Relaxed structures: HgZn2SeTe2

Films of HgZn2SeTe2 with (100) faces were cut to different thicknesses. Each has the bulk's composition, and bare surfaces. Indices refer to the conventional cell of the ordered crystal (Imm2). On the tetragonal axes of the simpler crystal in which Se and Te aren't told apart, (100) is of the type {100}. The in-plane lattice was held at the bulk's, and all atoms relaxed.

The (100) surface of HgZn2SeTe2 (Imm2), 4.3 Å film, relaxed in PBEsol (VASP):
12
Lattice="4.3137 0 0 0 18.2744 0 0 0 15.1429" pbc="T T F"
Te 0 7.261 6.155
Te 0 13.474 6.255
Se 0 1.451 6.405
Zn 2.157 6.236 7.18
Zn 2.157 12.399 7.216
Hg 2.157 0.296 7.336
Hg 0 9.433 7.806
Zn 0 3.261 7.927
Zn 0 15.374 7.963
Se 2.157 10.588 8.738
Te 2.157 4.337 8.888
Te 2.157 16.399 8.988

The (100) surface of HgZn2SeTe2 (Imm2), 6.4 Å film, relaxed in PBEsol (VASP):
18
Lattice="4.3137 0 0 0 18.2744 0 0 0 17.2858" pbc="T T F"
Te 0 7.556 6.156
Te 0 13.547 6.343
Se 0 1.732 6.474
Zn 2.157 6.345 6.905
Hg 2.157 0.374 6.993
Zn 2.157 12.319 7.056
Zn 0 2.853 8.643
Te 2.157 4.426 8.643
Hg 0 8.838 8.643
Se 2.157 10.518 8.643
Zn 0 14.836 8.643
Te 2.157 16.41 8.643
Zn 2.157 12.319 10.23
Hg 2.157 0.374 10.293
Zn 2.157 6.345 10.381
Se 0 1.732 10.812
Te 0 13.547 10.943
Te 0 7.556 11.13

The (100) surface of HgZn2SeTe2 (Imm2), 8.6 Å film, relaxed in PBEsol (VASP):
24
Lattice="4.3137 0 0 0 18.2744 0 0 0 19.4288" pbc="T T F"
Te 0 7.582 6.245
Te 0 13.341 6.278
Se 0 1.876 6.376
Hg 2.157 0.545 6.952
Zn 2.157 6.421 7.089
Zn 2.157 12.265 7.223
Zn 0 14.967 8.312
Te 2.157 16.496 8.422
Zn 0 2.966 8.534
Hg 0 8.967 8.65
Te 2.157 4.493 8.797
Se 2.157 10.59 8.927
Se 0 1.453 10.502
Te 0 13.63 10.631
Hg 2.157 18.104 10.779
Zn 2.157 12.103 10.894
Te 0 7.359 11.006
Zn 2.157 5.83 11.117
Zn 0 3.128 12.206
Zn 0 15.559 12.34
Hg 0 9.683 12.476
Se 2.157 11.013 13.053
Te 2.157 4.204 13.15
Te 2.157 16.719 13.184
